Y4FeGa12 (Im-3m)

The starting structure is Materials Project mp-1106026.

VASP relaxed the atoms and the lattice in PBE, with PBE PAW potentials (Fe_pv, Ga_d, Y_sv), a 520 eV cutoff, Gaussian smearing of 0.1 eV and 5×5×5 k-points along the computed cell's own vectors. The spins are collinear and spin–orbit coupling is left out, so no moment has an orbital part. An atom's moment is the part within a sphere round it, so the atoms' moments needn't add up to the cell's. In a test, such moments on V to Ni lay typically 0.2 to 0.4 μB from measured ordered moments.

Computing times, on virtual CPUs of a shared Intel Xeon server
Method | k-points | Work | Runs | Total CPU time
PBE (VASP) | 5×5×5 | 1 cell of 17 atoms, relaxed | 2 | 46 min
A total includes any relaxation, mostly from another method's geometry, and further runs for band edges, spin states, other properties or references, whose cells and meshes can differ.

The PBE formation energy is against the pure elements, each relaxed by the same method, and has no fitted corrections. In a test on known compounds, such values lay typically 0.05 eV per atom from measured enthalpies, and over 0.18 in one case of ten. It doesn't show whether the crystal is stable against other compounds.

The crystal is cubic, Im-3m (No. 229), with a = 8.608 Å. These and the sites are of the conventional cell, and the computed one has 17 atoms.

Element | Site | Position | Spin moment in PBE (μB)
Fe | 2a | 0, 0, 0 | 1.57
Ga | 12d | 0, 1/4, 1/2 | 0.00
Ga | 12e | 0, 0, 0.2849 | −0.01
Y | 8c | 1/4, 1/4, 1/4 | −0.01

Property | Method and value
Net spin moment of the 17-atom cell | PBE gives 1.42 μB
Formation energy | PBE gives −0.536 eV/atom
Volume | PBE gives 18.76 Å³ per atom

In PBE the state given has parallel spins, and no gap or one of under 0.1 eV. Its spins started with sizes of 3 μB on Fe. The crystal was relaxed from a start with parallel spins. No other order was tried, so the true one is left open. The relaxation kept the symmetry of the atoms and their starting spins. Any distortions of under 0.02 Å were then averaged out.

The measured lattice constant a is 8.565 Å (Drake et al., 2010; the middle of 5 reports), while PBE gives 8.608 Å.